Computed properties of Ru3Ni2Cu (P3m1)

Ru3Ni2Cu was built from Co3Ni2Cu (P3m1; itself made from Co by substitution) by replacing Co by Rh, then replacing Rh by Ru.

How was it computed?
Structure relaxed by r2SCAN in the program VASP. Relaxed separately: the machine-learned potential MACE-MPA-0.

Computing times, on virtual CPUs of a shared Intel Xeon server
Method | k-points | One run
r2SCAN (VASP) | 18×18×3 | not given
r2SCAN (GPAW) | 18×18×3 | 2.8 min on 8 CPUs
TM (VASP) | 18×18×3 | not given
SCAN (VASP) | 18×18×3 | not given
MACE-MPA-0 | n/a | under 1 s on 1 CPU
One run is the wall time to compute the 6-atom cell from scratch, at fixed geometry with those k-points, plus any analysis of its bands, orbitals and charges, which differs between methods.

The properties listed below are for a state with no moment on Ni. The density of states is a broadened average over interpolated bands, and can be 20% or more from the value at the Fermi level itself.

Where are the atoms?
The crystal is trigonal (P3m1). Its primitive cell in POSCAR format:
Ru3Ni2Cu
1.0
2.6467 0 0
-1.3233 2.2921 0
0 0 12.3135
Ru Ni Cu
3 2 1
Direct
0.6667 0.3333 0.4181
0 0 0.586
0 0 0.9192
0.6667 0.3333 0.0804
0.6667 0.3333 0.7546
0 0 0.2417

What does the calculation predict?
Method | Formation energy (eV/atom) | Volume per atom (Å³) | Bulk modulus (GPa) | Density of states at E_F (states/eV per atom)
r2SCAN | 0.157 | 12.45 | n/a | 1.00
MACE-MPA-0 | 0.146 | 12.81 | 223 | n/a

It has no band gap in r2SCAN, and the states at the Fermi level are mainly Ru d and Ni d.

What is known of its stability?
At 0 K, MACE-MPA-0 finds no imaginary vibration at the zone centre. In r2SCAN it is unstable against its elements.